Relaxed structures: Ge3N4

Biaxial strain was applied to Ge3N4 in the (0001) plane. Positive strain is tensile. The atoms and the rest of the lattice relaxed, so that the only stress is the imposed one.

Ge3N4 (P31c), -2% biaxial strain in the (0001) plane, relaxed in r2SCAN (VASP):
{"group": "P31c", "cell": {"a": 8.057, "c": 6.025}, "sites": [["Ge", "6c", 0.0798, 0.5723, 0.3048], ["Ge", "6c", 0.0823, 0.2541, 0.0096], ["N", "2a", 0, 0, 0.0074], ["N", "2b", "1/3", "2/3", 0.3687], ["N", "6c", 0.003, 0.3211, 0.7604], ["N", "6c", 0.0449, 0.6573, 0.0345]]}

Ge3N4 (P31c), -2% biaxial strain in the (0001) plane, relaxed in PBEsol (VASP):
{"group": "P31c", "cell": {"a": 8.062, "c": 6.027}, "sites": [["Ge", "6c", 0.0803, 0.5737, 0.3047], ["Ge", "6c", 0.0817, 0.254, 0.0093], ["N", "2a", 0, 0, 0.0068], ["N", "2b", "1/3", "2/3", 0.3696], ["N", "6c", 0.0021, 0.3214, 0.7604], ["N", "6c", 0.0442, 0.6579, 0.0347]]}

Ge3N4 (P31c), -1% biaxial strain in the (0001) plane, relaxed in r2SCAN (VASP):
{"group": "P31c", "cell": {"a": 8.139, "c": 5.984}, "sites": [["Ge", "6c", 0.081, 0.5714, 0.195], ["Ge", "6c", 0.0843, 0.2537, 0.4907], ["N", "2a", 0, 0, 0.4923], ["N", "2b", "1/3", "2/3", 0.1325], ["N", "6c", 0, 0.3188, 0.7386], ["N", "6c", 0.0447, 0.6567, 0.4662]]}

Ge3N4 (P31c), -1% biaxial strain in the (0001) plane, relaxed in PBEsol (VASP):
{"group": "P31c", "cell": {"a": 8.144, "c": 5.985}, "sites": [["Ge", "6c", 0.0816, 0.5728, 0.3051], ["Ge", "6c", 0.0837, 0.2537, 0.0089], ["N", "2a", 0, 0, 0.0071], ["N", "2b", "1/3", "2/3", 0.3686], ["N", "6c", 0.001, 0.3199, 0.2614], ["N", "6c", 0.0442, 0.6573, 0.034]]}

Ge3N4 (P31c), +1% biaxial strain in the (0001) plane, relaxed in r2SCAN (VASP):
{"group": "P31c", "cell": {"a": 8.303, "c": 5.91}, "sites": [["Ge", "6c", 0.0835, 0.5704, 0.1944], ["Ge", "6c", 0.0871, 0.2531, 0.4913], ["N", "2a", 0, 0, 0.492], ["N", "2b", "1/3", "2/3", 0.1346], ["N", "6c", 0.0057, 0.3205, 0.2364], ["N", "6c", 0.0449, 0.6561, 0.4677]]}

Ge3N4 (P31c), +1% biaxial strain in the (0001) plane, relaxed in PBEsol (VASP):
{"group": "P31c", "cell": {"a": 8.309, "c": 5.909}, "sites": [["Ge", "6c", 0.084, 0.5714, 0.1943], ["Ge", "6c", 0.087, 0.253, 0.4917], ["N", "2a", 0, 0, 0.4927], ["N", "2b", "1/3", "2/3", 0.1335], ["N", "6c", 0.0069, 0.3215, 0.2364], ["N", "6c", 0.0445, 0.6564, 0.4676]]}

Ge3N4 (P31c), +2% biaxial strain in the (0001) plane, relaxed in r2SCAN (VASP):
{"group": "P31c", "cell": {"a": 8.386, "c": 5.876}, "sites": [["Ge", "6c", 0.0846, 0.5699, 0.3057], ["Ge", "6c", 0.0886, 0.2529, 0.0086], ["N", "2a", 0, 0, 0.0081], ["N", "2b", "1/3", "2/3", 0.3643], ["N", "6c", 0.0085, 0.3213, 0.2649], ["N", "6c", 0.0452, 0.6557, 0.0314]]}

Ge3N4 (P31c), +2% biaxial strain in the (0001) plane, relaxed in PBEsol (VASP):
{"group": "P31c", "cell": {"a": 8.391, "c": 5.873}, "sites": [["Ge", "6c", 0.0851, 0.5709, 0.3058], ["Ge", "6c", 0.0884, 0.2528, 0.0081], ["N", "2a", 0, 0, 0.0074], ["N", "2b", "1/3", "2/3", 0.3653], ["N", "6c", 0.0099, 0.3223, 0.2651], ["N", "6c", 0.0449, 0.656, 0.0314]]}

Ge3N4 (P31c), +2% biaxial strain in the (0001) plane, other dimensions held, relaxed in r2SCAN (VASP):
{"group": "P31c", "cell": {"a": 8.386, "c": 5.949}, "sites": [["Ge", "6c", 0.0838, 0.5698, 0.3045], ["Ge", "6c", 0.0879, 0.253, 0.0097], ["N", "2a", 0, 0, 0.0095], ["N", "2b", "1/3", "2/3", 0.3612], ["N", "6c", 0.0083, 0.3207, 0.2657], ["N", "6c", 0.0451, 0.6553, 0.0312]]}

Ge3N4 (P31c), +2% biaxial strain in the (0001) plane, other dimensions held, relaxed in PBEsol (VASP):
{"group": "P31c", "cell": {"a": 8.391, "c": 5.946}, "sites": [["Ge", "6c", 0.0844, 0.5713, 0.3047], ["Ge", "6c", 0.0874, 0.2529, 0.009], ["N", "2a", 0, 0, 0.0084], ["N", "2b", "1/3", "2/3", 0.3628], ["N", "6c", 0.0098, 0.3221, 0.2658], ["N", "6c", 0.0448, 0.656, 0.0313]]}
